Relaxed structures from a DFT study of interstitial Cr in C (Fd-3m)

They can include metastable forms and reference structures, such as a clean host or a free molecule. Learned potentials proposed many of the starting structures, and made any amorphous part.

A periodic cell (C280Cr, charge -1, net moment 1 μB), relaxed in r2SCAN with forces of up to 0.17 eV/Å left:
281
Lattice="0 -7.1195 10.6792 -7.1195 -10.6792 0 10.6792 0 -7.1195" pbc="T T T"
C 9.347 -1.341 -6.672
C 4.039 -10.232 -6.639
C 3.133 -9.331 -5.753
C 4.899 -7.557 -5.776
C 6.676 -5.78 -5.784
C 8.454 -4.001 -5.788
C 8.457 -0.458 -5.768
C 2.228 -10.234 -4.884
C 4.011 -8.45 -4.88
C 5.784 -6.672 -4.897
C 7.565 -4.893 -4.897
C 5.789 -3.109 -4.897
C 9.344 -3.12 -4.891
C 7.569 -1.343 -4.886
C 3.112 -11.128 -4
C 1.331 -9.341 -4.002
C 4.892 -9.346 -4.003
C 3.106 -7.558 -4.004
C 6.671 -7.572 -4.015
C 4.885 -5.783 -4.014
C 6.672 -4.007 -4.006
C 4.898 -2.222 -4.005
C 8.452 -2.236 -3.996
C 6.675 -0.446 -4.003
C 2.221 -12.02 -3.111
C 0.443 -10.232 -3.115
C 3.999 -10.239 -3.114
C 2.218 -8.453 -3.115
C 5.776 -8.466 -3.128
C 0.443 -6.67 -3.11
C 3.989 -6.677 -3.126
C 7.559 -6.692 -3.134
C 2.225 -4.89 -3.11
C 5.772 -4.902 -3.129
C 4.008 -3.113 -3.114
C 7.565 -3.13 -3.105
C 5.787 -1.336 -3.114
C 6.643 -5.803 -2.254
C 3.107 -12.912 -2.22
C -2.223 -11.124 -2.224
C 1.328 -11.124 -2.228
C 4.883 -11.134 -2.227
C -0.447 -9.342 -2.224
C 3.102 -9.348 -2.228
C 1.33 -7.562 -2.224
C 4.863 -7.572 -2.25
C -0.446 -5.782 -2.223
C 3.109 -5.784 -2.228
C 1.339 -4.006 -2.224
C 4.894 -4.008 -2.227
C 8.45 -4.037 -2.21
C 3.119 -2.225 -2.224
C 6.674 -2.231 -2.223
C 5.734 -6.696 -1.374
C 7.542 -4.964 -1.351
C 2.217 -13.801 -1.328
C 0.442 -12.01 -1.341
C 3.997 -12.019 -1.332
C 5.771 -10.251 -1.346
C -1.336 -10.232 -1.336
C 2.216 -10.237 -1.338
C 0.442 -8.453 -1.335
C 3.985 -8.464 -1.345
C -3.111 -8.45 -1.331
C -1.335 -6.671 -1.333
C 2.22 -6.674 -1.336
C 0.445 -4.893 -1.334
C 3.998 -4.897 -1.339
C 2.229 -3.117 -1.334
C 5.79 -3.125 -1.333
C 4.008 -1.336 -1.334
C 8.342 -6.043 -0.632
C 1.326 -12.891 -0.454
C 4.861 -9.368 -0.453
C 6.548 -7.66 -0.54
C 4.879 -5.788 -0.455
C 3.137 -14.655 -0.433
C 4.903 -12.891 -0.439
C -4 -11.123 -0.442
C -0.448 -11.121 -0.448
C 3.102 -11.129 -0.444
C -2.224 -9.342 -0.445
C 1.331 -9.344 -0.447
C -3.994 -7.555 -0.438
C -0.446 -7.562 -0.445
C 3.107 -7.566 -0.448
C -2.223 -5.78 -0.444
C 1.332 -5.784 -0.446
C -0.445 -4.003 -0.446
C 3.111 -4.005 -0.447
C 6.679 -4.025 -0.441
C 1.341 -2.229 -0.446
C 4.894 -2.227 -0.445
C 7.59 -7.009 0.123
C 0.44 -13.759 0.434
C -1.341 -12.008 0.442
C 2.218 -12.009 0.447
C 5.788 -12.008 0.445
C -3.114 -10.232 0.446
C 0.442 -10.232 0.443
C 3.987 -10.245 0.44
C -1.334 -8.453 0.443
C 2.221 -8.454 0.442
C 5.734 -8.49 0.423
C -3.11 -6.669 0.447
C 0.444 -6.674 0.444
C 3.997 -6.673 0.441
C -1.334 -4.892 0.444
C 2.221 -4.894 0.445
C 5.748 -4.879 0.44
C 0.445 -3.116 0.445
C 3.989 -3.105 0.446
C 2.224 -1.333 0.448
C 4.031 -13.762 0.455
C -4.876 -8.446 0.462
C 9.49 -4.67 0.592
C 8.337 -7.768 1.089
C -4.015 -12.9 1.333
C -0.459 -12.883 1.336
C -2.23 -11.124 1.328
C 1.332 -11.116 1.337
C 4.887 -11.125 1.335
C 6.642 -9.371 1.319
C -3.997 -9.342 1.34
C -0.446 -9.344 1.33
C 3.111 -9.341 1.333
C -2.222 -7.564 1.333
C 1.334 -7.564 1.332
C 4.89 -7.557 1.328
Cr 8.4 -5.891 1.268
C -0.446 -5.785 1.333
C 3.11 -5.782 1.334
C 1.331 -4.006 1.335
C 4.865 -3.98 1.332
C -0.447 -2.231 1.337
C 1.331 -14.535 1.366
C 3.118 -12.881 1.351
C -5.772 -11.122 1.351
C 10.37 -5.739 1.417
C 6.527 -5.614 1.459
C 0.256 -15.382 2.229
C -1.366 -13.757 2.236
C -6.676 -12.017 2.229
C -3.128 -12.01 2.22
C 0.441 -11.999 2.231
C 4.005 -12.001 2.231
C -4.89 -10.236 2.232
C -1.337 -10.24 2.215
C 2.224 -10.227 2.226
C 5.773 -10.241 2.216
C -3.111 -8.459 2.22
C 0.446 -8.455 2.22
C 7.543 -8.477 2.163
C 4.004 -8.446 2.222
C -1.334 -6.677 2.222
C 2.225 -6.673 2.222
C 5.765 -6.639 2.24
C 0.444 -4.898 2.225
C 3.992 -4.887 2.23
C 2.217 -3.115 2.226
C 4.069 -15.528 2.273
C 2.216 -13.734 2.277
C 9.534 -6.566 2.456
C 3.121 -14.652 3.146
C -5.793 -12.91 3.118
C -2.245 -12.89 3.113
C 4.9 -12.89 3.122
C -4.011 -11.133 3.108
C -0.448 -11.119 3.114
C 3.117 -11.109 3.121
C 6.674 -11.118 3.112
C -2.224 -9.362 3.096
C 1.336 -9.34 3.114
C 4.899 -9.335 3.109
C 8.455 -9.336 3.091
C -0.443 -7.571 3.105
C 3.114 -7.56 3.116
C 6.693 -7.543 3.088
C -2.227 -5.79 3.11
C 1.336 -5.787 3.112
C 4.872 -5.777 3.139
C -0.449 -4.012 3.117
C 3.105 -4.003 3.118
C -0.476 -14.607 3.183
C 1.332 -12.862 3.151
C 1.454 -16.5 3.265
C -1.349 -15.558 4.031
C -3.124 -13.792 4.008
C 0.439 -13.752 4.045
C 4.009 -13.775 4.019
C -4.903 -12.022 4.004
C -1.342 -12.013 4.001
C 2.225 -11.987 4.024
C 5.789 -12.005 4.006
C -3.12 -10.258 3.983
C 0.447 -10.231 4.004
C 4.01 -10.221 4.005
C 7.568 -10.225 3.995
C -1.335 -8.482 3.975
C 2.228 -8.45 4.004
C 5.797 -8.44 3.992
C 0.452 -6.678 3.997
C 3.994 -6.666 4.017
C 7.592 -6.68 4.026
C -1.334 -4.908 4.007
C 2.22 -4.895 4.009
C 0.438 -3.122 4.01
C 2.237 -15.528 4.062
C -2.221 -7.616 4.841
C -0.44 -16.456 4.9
C -2.236 -14.678 4.91
C 1.332 -14.653 4.922
C -4.012 -12.909 4.896
C -0.449 -12.882 4.915
C 3.115 -12.886 4.906
C -2.228 -11.14 4.88
C 1.337 -11.109 4.907
C 4.898 -11.114 4.894
C -4.017 -9.384 4.858
C -0.443 -9.353 4.885
C 3.12 -9.336 4.896
C 6.679 -9.337 4.889
C 1.339 -7.565 4.893
C 4.899 -7.556 4.893
C -0.437 -5.8 4.884
C 3.107 -5.783 4.905
C 1.329 -4.01 4.902
C -3.14 -8.523 5.716
C -1.312 -6.73 5.72
C -3.121 -15.569 5.795
C 0.443 -15.564 5.793
C -4.898 -13.794 5.79
C -1.34 -13.786 5.795
C 2.22 -13.776 5.799
C -3.119 -12.021 5.78
C 0.444 -12.001 5.798
C 4.004 -12.004 5.785
C -1.337 -10.261 5.759
C 2.23 -10.224 5.791
C 0.455 -8.458 5.782
C 4.011 -8.448 5.785
C 2.223 -6.672 5.791
C 5.788 -6.67 5.787
C 0.441 -4.902 5.792
C -2.22 -9.397 6.626
C -2.225 -16.461 6.678
C -4.006 -14.681 6.683
C -0.449 -14.678 6.682
C -2.227 -12.902 6.679
C 1.334 -12.893 6.685
C -4.009 -11.131 6.667
C -0.444 -11.124 6.675
C 3.117 -11.118 6.677
C 1.342 -9.342 6.677
C -0.436 -7.58 6.664
C 3.119 -7.56 6.677
C 1.336 -5.782 6.683
C -3.12 -10.25 7.548
C -1.308 -8.523 7.516
C -3.112 -17.351 7.568
C -4.89 -15.565 7.574
C -1.337 -15.571 7.568
C -3.115 -13.789 7.57
C -1.335 -12.013 7.566
C 0.455 -10.24 7.566
C 2.232 -8.452 7.569
C 0.455 -6.668 7.582
C -0.43 -9.359 8.445
C -4 -16.459 8.46
C -5.756 -14.654 8.473
C -2.224 -14.68 8.457
C -3.997 -12.893 8.459
C -2.224 -11.123 8.45
C 1.345 -7.565 8.461
C -3.11 -12.007 9.345
C -1.33 -10.234 9.337
C 0.459 -8.466 9.344
C -4.884 -17.349 9.354
C -4.878 -13.774 9.353
C -5.75 -16.449 10.267
C -0.397 -7.592 10.267

A periodic cell (C280Cr, charge +1, net moment 1 μB), relaxed in r2SCAN with forces of up to 0.12 eV/Å left:
281
Lattice="0 -7.1195 10.6792 -7.1195 -10.6792 0 10.6792 0 -7.1195" pbc="T T T"
C 9.339 -1.334 -6.675
C 4.033 -10.222 -6.643
C 3.126 -9.333 -5.757
C 4.901 -7.557 -5.774
C 6.677 -5.78 -5.784
C 8.454 -4.001 -5.79
C 8.455 -0.45 -5.77
C 2.225 -10.233 -4.883
C 4.008 -8.447 -4.883
C 5.785 -6.671 -4.895
C 7.565 -4.893 -4.898
C 5.787 -3.11 -4.896
C 9.342 -3.118 -4.895
C 7.565 -1.34 -4.888
C 3.111 -11.128 -4.002
C 1.33 -9.342 -3.998
C 4.89 -9.348 -4.006
C 3.105 -7.558 -4.002
C 6.67 -7.573 -4.017
C 4.884 -5.783 -4.013
C 6.671 -4.007 -4.008
C 4.898 -2.223 -4.003
C 8.452 -2.233 -4
C 6.674 -0.447 -4
C 2.22 -12.019 -3.114
C 0.442 -10.235 -3.112
C 3.998 -10.239 -3.116
C 2.217 -8.454 -3.113
C 5.774 -8.465 -3.13
C 0.443 -6.669 -3.108
C 3.988 -6.676 -3.126
C 7.557 -6.691 -3.136
C 2.226 -4.889 -3.108
C 5.769 -4.901 -3.13
C 4.008 -3.113 -3.111
C 7.563 -3.128 -3.109
C 5.786 -1.338 -3.111
C 4.859 -7.574 -2.252
C 6.636 -5.803 -2.26
C 3.108 -12.91 -2.226
C -2.222 -11.125 -2.221
C 1.33 -11.126 -2.226
C 4.883 -11.136 -2.23
C 3.102 -9.35 -2.229
C -0.446 -9.343 -2.222
C 1.33 -7.563 -2.223
C -0.446 -5.781 -2.222
C 3.11 -5.784 -2.225
C 1.339 -4.004 -2.222
C 4.894 -4.009 -2.224
C 8.45 -4.033 -2.219
C 3.12 -2.224 -2.222
C 6.676 -2.233 -2.221
C 5.728 -6.696 -1.377
C 7.533 -4.954 -1.363
C 2.217 -13.8 -1.334
C 0.443 -12.014 -1.337
C 3.997 -12.02 -1.335
C 5.77 -10.253 -1.347
C -1.334 -10.234 -1.334
C 2.216 -10.238 -1.337
C -3.108 -8.45 -1.33
C 0.443 -8.453 -1.334
C 3.983 -8.465 -1.346
C -1.334 -6.671 -1.332
C 2.22 -6.674 -1.335
C 0.445 -4.892 -1.334
C 4.001 -4.896 -1.334
C 2.227 -3.113 -1.333
C 5.79 -3.126 -1.331
C 4.009 -1.336 -1.333
C 8.32 -6.036 -0.657
C 3.146 -14.658 -0.458
C 4.858 -9.373 -0.456
C 6.532 -7.663 -0.545
C 1.333 -12.896 -0.449
C 4.903 -12.894 -0.444
C -3.998 -11.124 -0.44
C -0.446 -11.124 -0.445
C 3.103 -11.13 -0.446
C -2.221 -9.343 -0.443
C 1.331 -9.345 -0.446
C -3.991 -7.555 -0.437
C -0.445 -7.563 -0.445
C 3.105 -7.568 -0.449
C -2.221 -5.779 -0.444
C 1.332 -5.783 -0.445
C 4.882 -5.793 -0.447
C -0.446 -4.002 -0.447
C 3.111 -4.004 -0.444
C 6.682 -4.027 -0.436
C 1.337 -2.224 -0.444
C 4.896 -2.229 -0.443
C 7.586 -7.021 0.099
C 0.446 -13.77 0.443
C -1.337 -12.013 0.444
C 2.222 -12.01 0.447
C 5.787 -12.01 0.445
C -3.111 -10.234 0.447
C 0.444 -10.234 0.443
C 3.986 -10.247 0.44
C -1.333 -8.454 0.444
C 2.22 -8.455 0.443
C 5.727 -8.496 0.422
C -3.108 -6.669 0.448
C 0.444 -6.674 0.444
C 3.995 -6.676 0.443
C -1.334 -4.891 0.444
C 2.221 -4.894 0.444
C 0.443 -3.114 0.444
C 3.994 -3.108 0.446
C 2.225 -1.333 0.447
C 4.033 -13.764 0.459
C -4.872 -8.445 0.464
C 5.764 -4.881 0.457
C 9.521 -4.707 0.561
C 8.321 -7.775 1.086
Cr 8.423 -5.881 1.238
C -4.012 -12.903 1.334
C -0.452 -12.89 1.34
C 3.126 -12.878 1.348
C -5.776 -11.124 1.347
C -2.226 -11.127 1.33
C 1.334 -11.118 1.337
C 4.887 -11.126 1.334
C 6.637 -9.375 1.316
C -3.995 -9.344 1.341
C -0.444 -9.346 1.331
C 3.109 -9.344 1.333
C -2.222 -7.565 1.333
C 1.334 -7.564 1.332
C 4.882 -7.565 1.326
C -0.445 -5.784 1.332
C 3.11 -5.784 1.334
C 1.331 -4.005 1.334
C 4.872 -3.987 1.339
C -0.449 -2.227 1.334
C 1.363 -14.544 1.371
C 10.391 -5.71 1.41
C 6.557 -5.663 1.457
C -1.354 -13.77 2.233
C -6.678 -12.016 2.226
C -3.122 -12.015 2.22
C 0.444 -12.002 2.232
C 4.009 -12.001 2.233
C -4.891 -10.236 2.229
C -1.335 -10.241 2.216
C 2.224 -10.229 2.227
C 5.771 -10.243 2.218
C -3.11 -8.46 2.221
C 0.447 -8.456 2.22
C 4.001 -8.451 2.224
C 7.534 -8.481 2.168
C -1.333 -6.677 2.22
C 2.225 -6.674 2.222
C 5.764 -6.662 2.241
C 0.443 -4.897 2.223
C 3.993 -4.891 2.23
C 2.218 -3.116 2.224
C 0.347 -15.459 2.342
C 4.086 -15.517 2.284
C 2.239 -13.734 2.277
C 9.52 -6.56 2.412
C -5.792 -12.91 3.115
C -2.237 -12.896 3.116
C 1.335 -12.866 3.148
C 4.904 -12.889 3.123
C -4.01 -11.137 3.107
C -0.447 -11.12 3.115
C 3.118 -11.11 3.121
C 6.674 -11.119 3.111
C -2.223 -9.362 3.097
C 1.336 -9.341 3.115
C 4.895 -9.339 3.11
C 8.452 -9.336 3.09
C -0.442 -7.571 3.104
C 3.113 -7.562 3.116
C 6.683 -7.554 3.096
C -2.227 -5.79 3.107
C 1.337 -5.787 3.11
C 4.872 -5.779 3.136
C -0.448 -4.01 3.113
C 3.107 -4.003 3.117
C -0.481 -14.613 3.188
C 3.134 -14.649 3.151
C 1.363 -16.429 3.257
C -1.355 -15.564 4.034
C -3.122 -13.794 4.007
C 0.442 -13.752 4.046
C 4.016 -13.771 4.025
C -4.902 -12.023 4.002
C -1.338 -12.014 4.003
C 2.228 -11.99 4.023
C 5.79 -12.004 4.008
C -3.12 -10.258 3.982
C 0.448 -10.232 4.005
C 4.009 -10.224 4.007
C 7.565 -10.226 3.995
C -1.332 -8.48 3.975
C 2.228 -8.452 4.005
C 5.792 -8.448 3.997
C 0.454 -6.679 3.993
C 3.996 -6.671 4.015
C 7.567 -6.677 4.035
C -1.334 -4.906 4.001
C 2.222 -4.896 4.006
C 0.439 -3.121 4.005
C 2.239 -15.523 4.067
C -2.224 -7.614 4.839
C -0.453 -16.458 4.913
C -2.236 -14.677 4.912
C 1.332 -14.651 4.931
C -4.01 -12.908 4.894
C -0.449 -12.883 4.917
C 3.116 -12.886 4.907
C -2.228 -11.139 4.88
C 1.338 -11.11 4.906
C 4.897 -11.116 4.896
C -4.02 -9.384 4.856
C -0.443 -9.352 4.886
C 3.119 -9.338 4.897
C 6.678 -9.339 4.891
C 1.341 -7.565 4.892
C 4.897 -7.559 4.895
C -0.433 -5.797 4.877
C 3.111 -5.782 4.902
C 1.335 -4.008 4.895
C -3.138 -8.524 5.714
C -1.306 -6.723 5.717
C -3.12 -15.571 5.795
C 0.441 -15.565 5.8
C -4.895 -13.795 5.787
C -1.339 -13.787 5.796
C 2.222 -13.774 5.802
C -3.118 -12.021 5.78
C 0.447 -12.002 5.798
C 4.004 -12.004 5.787
C -1.334 -10.26 5.761
C 2.23 -10.225 5.791
C 0.457 -8.457 5.781
C 4.01 -8.451 5.786
C 2.229 -6.673 5.788
C 5.782 -6.673 5.794
C 0.452 -4.903 5.782
C -2.224 -9.396 6.625
C -2.226 -16.461 6.682
C -4.003 -14.679 6.681
C -0.449 -14.678 6.685
C -2.227 -12.901 6.679
C 1.335 -12.893 6.688
C -4.01 -11.133 6.665
C -0.443 -11.124 6.676
C 3.117 -11.118 6.68
C 1.343 -9.342 6.678
C -0.434 -7.574 6.664
C 3.12 -7.561 6.678
C 1.346 -5.78 6.678
C -3.122 -10.252 7.547
C -1.305 -8.519 7.517
C -3.111 -17.352 7.57
C -4.883 -15.565 7.573
C -1.336 -15.571 7.571
C -3.112 -13.789 7.57
C -1.334 -12.012 7.566
C 0.455 -10.238 7.566
C 2.234 -8.452 7.568
C 0.471 -6.665 7.575
C -2.224 -11.123 8.45
C -0.432 -9.356 8.446
C -3.996 -16.459 8.461
C -5.746 -14.65 8.472
C -2.223 -14.68 8.459
C -3.995 -12.892 8.459
C 1.349 -7.561 8.461
C -3.109 -12.007 9.344
C -1.331 -10.233 9.336
C 0.455 -8.455 9.34
C -4.88 -17.348 9.355
C -4.872 -13.772 9.355
C -5.745 -16.449 10.268
C -0.412 -7.577 10.263

A periodic cell (C128Cr, charge +2), relaxed in HSE06:
129
Lattice="7.1195 -7.1195 0 7.1195 0 7.1195 0 -7.1195 7.1195" pbc="T T T"
C 3.1 -2.249 1.31
C 1.314 -0.462 1.31
C 6.698 -5.774 1.364
C 4.908 -3.983 1.364
C 7.546 -8.466 2.213
C 5.787 -6.672 2.232
C 4.008 -4.893 2.232
C 2.214 -3.134 2.213
C 2.994 -0.567 2.992
C 6.669 -7.568 3.111
C 4.898 -5.784 3.119
C 8.43 -5.798 3.089
C 3.114 -4.012 3.111
C 6.678 -4.003 3.122
C 4.883 -2.25 3.089
C 1.314 -2.249 3.097
C 7.58 -10.22 4.013
C 9.295 -8.503 3.981
C 5.787 -8.447 4.007
C 4.007 -6.673 4.006
C 7.552 -6.682 3.997
C 2.233 -4.893 4.007
C 5.785 -4.895 4.006
C 3.998 -3.128 3.997
C 10.083 -5.952 4.728
C 4.728 -0.597 4.727
C 6.698 -9.315 4.905
C 4.898 -7.56 4.895
C 8.43 -7.591 4.881
C 3.121 -5.784 4.895
C 6.673 -5.787 4.892
C 1.366 -3.984 4.905
C 4.894 -4.008 4.892
C 8.453 -4.017 4.892
C 3.091 -2.251 4.882
C 6.665 -2.227 4.893
C 7.645 -11.961 5.838
C 5.84 -10.154 5.838
C 9.353 -10.229 5.79
C 11.093 -8.477 5.764
C 4.008 -8.447 5.786
C 7.57 -8.446 5.79
C 2.233 -6.672 5.786
C 5.785 -6.673 5.784
C 9.323 -6.704 5.765
C 4.006 -4.895 5.784
C 7.561 -4.899 5.78
C 5.78 -3.118 5.78
C 6.718 -11.083 6.715
C 4.908 -9.315 6.695
C 8.471 -9.33 6.681
C 3.114 -7.568 6.667
C 6.678 -7.558 6.676
C 10.244 -7.556 6.661
C 1.366 -5.774 6.695
C 4.894 -5.787 6.67
C 8.453 -5.787 6.662
C 3.124 -4.003 6.676
C 6.671 -4.01 6.669
C 10.215 -3.983 6.695
C 4.894 -2.228 6.663
C 8.448 -2.234 6.661
C 6.699 -0.463 6.696
C 12.082 -5.718 6.837
C 2.214 -8.466 7.544
C 7.579 -13.785 7.578
C 5.84 -11.96 7.645
C 9.353 -12.008 7.569
C 4.015 -10.221 7.578
C 7.591 -10.207 7.591
C 11.124 -10.234 7.564
C 12.894 -8.457 7.563
C 5.79 -8.446 7.569
C 9.355 -8.444 7.569
C 3.998 -6.681 7.551
C 7.565 -6.674 7.564
C 11.133 -6.666 7.588
C 5.78 -4.899 7.561
C 9.341 -4.906 7.563
C 7.557 -3.123 7.556
C 4.883 -7.59 8.429
C 3.091 -5.798 8.428
C 8.448 -4.017 8.445
C 6.665 -2.233 8.445
C 8.471 -11.117 8.469
C 6.683 -9.33 8.469
C 10.244 -9.34 8.458
C 8.46 -7.556 8.459
C 12.018 -7.565 8.462
C 6.665 -5.787 8.451
C 10.236 -5.782 8.462
C 4.894 -4.016 8.451
C 9.295 -13.818 9.295
C 11.094 -12.035 9.322
C 12.894 -10.235 9.341
C 3.981 -8.503 9.295
C 11.127 -8.451 9.348
C 5.765 -6.704 9.322
C 9.349 -6.672 9.348
C 7.564 -4.905 9.341
C 7.57 -12.008 9.353
C 5.79 -10.229 9.353
C 9.355 -10.229 9.355
C 7.569 -8.444 9.355
C 4.728 -5.952 10.081
C 10.244 -11.138 10.242
C 8.46 -9.34 10.243
C 12.019 -9.336 10.234
C 6.663 -7.556 10.243
C 10.239 -7.561 10.237
C 8.465 -5.782 10.233
C 6.699 -3.982 10.215
C 10.939 -13.982 10.937
C 9.323 -12.034 11.095
C 7.564 -10.234 11.125
C 11.133 -10.211 11.132
C 5.765 -8.476 11.095
C 9.349 -8.451 11.127
C 7.59 -6.666 11.133
C 13.092 -11.83 11.247
Cr 11.972 -12.948 11.97
C 10.236 -9.337 12.016
C 8.465 -7.565 12.016
C 12.082 -10.962 12.08
C 6.839 -5.721 12.077
C 9.341 -10.236 12.892
C 7.564 -8.457 12.893
C 13.092 -13.67 13.088
C 11.248 -11.828 13.091

A periodic cell (C128Cr, charge +1, net moment 1 μB), relaxed in HSE06:
129
Lattice="7.1195 -7.1195 0 7.1195 0 7.1195 0 -7.1195 7.1195" pbc="T T T"
C 3.102 -2.237 1.323
C 1.314 -0.447 1.325
C 6.687 -5.776 1.357
C 4.897 -3.991 1.353
C 7.546 -8.459 2.22
C 5.785 -6.672 2.233
C 4.004 -4.894 2.232
C 2.213 -3.121 2.226
C 2.985 -0.529 3.032
C 6.673 -7.561 3.117
C 4.897 -5.783 3.12
C 8.452 -5.787 3.122
C 3.113 -4.008 3.115
C 6.68 -4.005 3.119
C 4.901 -2.263 3.081
C 1.314 -2.234 3.112
C 7.575 -10.218 4.012
C 9.299 -8.482 3.993
C 5.786 -8.446 4.007
C 4.006 -6.672 4.007
C 7.561 -6.671 4.008
C 2.231 -4.891 4.009
C 5.785 -4.894 4.007
C 4.001 -3.127 3.996
C 4.775 -0.645 4.664
C 6.687 -9.321 4.903
C 4.897 -7.559 4.896
C 8.452 -7.557 4.892
C 3.12 -5.782 4.897
C 6.674 -5.782 4.897
C 1.361 -3.985 4.905
C 4.895 -4.007 4.892
C 8.441 -3.989 4.898
C 3.091 -2.247 4.884
C 6.684 -2.235 4.887
C 10.125 -5.666 5.011
C 11.099 -8.479 5.736
C 7.634 -11.965 5.833
C 5.8 -10.183 5.824
C 9.35 -10.231 5.786
C 4.004 -8.447 5.785
C 7.573 -8.44 5.789
C 2.231 -6.67 5.788
C 5.785 -6.672 5.785
C 9.331 -6.66 5.801
C 4.008 -4.894 5.785
C 7.557 -4.891 5.789
C 5.784 -3.116 5.779
C 6.695 -11.097 6.701
C 4.897 -9.326 6.688
C 8.467 -9.335 6.677
C 3.113 -7.565 6.671
C 6.68 -7.56 6.674
C 10.249 -7.555 6.657
C 1.361 -5.774 6.694
C 4.895 -5.787 6.672
C 8.441 -5.782 6.689
C 3.122 -4.004 6.675
C 6.668 -4.005 6.674
C 10.198 -3.942 6.737
C 4.893 -2.224 6.655
C 8.443 -2.216 6.674
C 6.698 -0.461 6.697
C 12.04 -5.755 6.808
C 7.575 -13.786 7.58
C 5.8 -11.974 7.614
C 9.35 -12.013 7.568
C 3.998 -10.214 7.584
C 7.58 -10.218 7.581
C 11.127 -10.237 7.562
C 2.213 -8.453 7.558
C 5.789 -8.459 7.555
C 12.892 -8.456 7.562
C 9.359 -8.449 7.561
C 4.001 -6.683 7.552
C 7.567 -6.672 7.566
C 11.127 -6.678 7.59
C 5.784 -4.901 7.563
C 9.326 -4.889 7.587
C 7.553 -3.115 7.564
C 4.901 -7.598 8.416
C 3.091 -5.796 8.433
C 6.684 -5.792 8.445
C 6.661 -2.229 8.45
C 8.467 -11.122 8.464
C 6.684 -9.34 8.459
C 10.246 -9.345 8.454
C 8.467 -7.561 8.452
C 12.016 -7.567 8.465
C 10.231 -5.782 8.467
C 4.893 -4.024 8.456
C 8.443 -4.005 8.463
C 9.299 -13.806 9.317
C 11.099 -12.063 9.32
C 5.789 -10.244 9.339
C 9.359 -10.238 9.35
C 12.893 -10.236 9.342
C 3.985 -8.502 9.297
C 7.583 -8.455 9.344
C 11.127 -8.452 9.347
C 5.816 -6.716 9.285
C 9.347 -6.673 9.349
C 7.564 -4.901 9.345
C 7.573 -12.009 9.358
C 4.773 -6.019 10.034
C 10.249 -11.141 10.244
C 8.467 -9.346 10.237
C 12.017 -9.333 10.231
C 6.691 -7.571 10.227
C 10.239 -7.561 10.237
C 8.464 -5.781 10.237
C 6.699 -3.981 10.218
C 4.039 -7.006 10.794
C 9.33 -11.996 11.138
C 7.568 -10.233 11.127
C 11.127 -10.207 11.12
C 5.816 -8.513 11.083
C 9.347 -8.449 11.126
C 7.588 -6.667 11.132
C 13.07 -11.839 11.226
Cr 11.989 -12.989 11.924
C 12.041 -10.989 12.043
C 10.231 -9.331 12.017
C 8.464 -7.562 12.017
C 6.827 -5.718 12.08
C 9.326 -10.212 12.91
C 7.564 -8.453 12.897
C 11.023 -11.902 13.016
C 13.069 -13.694 13.074
